Computed properties of MnBeTe2 (Cm)

MnBeTe2 was modelled from BeTe (F-43m) by replacing 50% of the Be by Mn in an ordered pattern.

The geometry is from HSE06 (our DFT code, 420 eV cutoff) under symmetry constraints. Values from r2SCAN (our DFT code) and the machine-learned potential MACE-MPA-0 follow a separate relaxation.

Computing times, on virtual CPUs of a shared AMD EPYC server
Method | k-points | One run
HSE06 (our DFT code) | 3×3×3 | 2.5 min on 4 CPUs
r2SCAN (our DFT code) | 5×5×5 | 2.9 min on 4 CPUs
revTPSS (VASP) | 5×5×5 | not given
SCAN+rVV10 (VASP) | 5×5×5 | not given
LC-ωPBE (our DFT code) | 3×3×3 | 3.8 min on 4 CPUs
MACE-MPA-0 | n/a | under 1 s on 1 CPU
PBEsol+DMFT (w2dynamics) | 6×6×6 | not given
One run is the wall time to compute the 12-atom cell from scratch, at fixed geometry with those k-points, plus any analysis of its bands, orbitals and charges, which differs between methods. Semilocal runs correct the energies, forces and stresses of HSE06 (our DFT code) and LC-ωPBE (our DFT code) for a coarse k-mesh, and a single run's time leaves them out. DMFT's k-points and times are for primitive cells, which can have fewer atoms, and one run covers its bands and all the iterations of its loop.

Spin-orbit coupling is left out of the properties listed below, though the crystal holds Te. The formation energy's elemental references include antiferromagnetic fcc Mn. The HSE06 k-mesh is coarse, which can put its gap about 0.05 eV off. Bulk MnBeTe2 was computed with parallel spins. At its relaxed geometry under PBEsol, the lower of two antiparallel starts ends about 165 meV per magnetic atom lower, so the moment, gap and stability given are not the ground state's.

The crystal is monoclinic, Cm (No. 8), with a = 7.318 Å, b = 12.859 Å, c = 7.253 Å, β = 107.5°. Its sites are Mn 4b (0.335, 0.3267, 0.997), 2a (0.837, 0, 0.506); Be 4b (0.332, 0.1608, 0.500), 2a (0.338, 0, 0.004); Te 4b (0.185, 0.3160, 0.602), 4b (0.225, 0.1504, 0.144), 2a (0.236, 0, 0.642), 2a (0.684, 0, 0.111).

Property | Method and value
Band gap (eV) | HSE06 gives 1.73, r2SCAN gives 0.91
Formation energy (eV/atom) | HSE06 gives −0.568, r2SCAN gives −0.482, MACE-MPA-0 gives −0.209
Spin moment per atom (μB) | HSE06 gives 1.25, r2SCAN gives 1.25
Volume per atom (Å³) | HSE06 gives 27.12, r2SCAN gives 27.04, MACE-MPA-0 gives 27.56

LC-ωPBE typically makes a semiconductor's gap 4.5 eV too wide. The hybrid LC-ωPBE in our DFT code disagrees on the band gap, giving 5.99 eV. LDA in the program VASP disagrees on the band gap, giving 0.00 eV. Dynamical mean-field theory (PBEsol+DMFT in w2dynamics; U = 6 eV and J = 0.76 eV on Mn d; a static U of 2 eV on Te p) describes the paramagnet at 600 K. Such results depend on U and J, and a gap is typically 0.6 eV off. The paramagnet is an insulator, whose states are 20% Mn d just below the gap and 19% just above. It has a gap of about 2.5 eV and unscreened d moments of up to 4.8 μB.

At 0 K, PBEsol in our DFT code finds no imaginary vibration at the zone centre.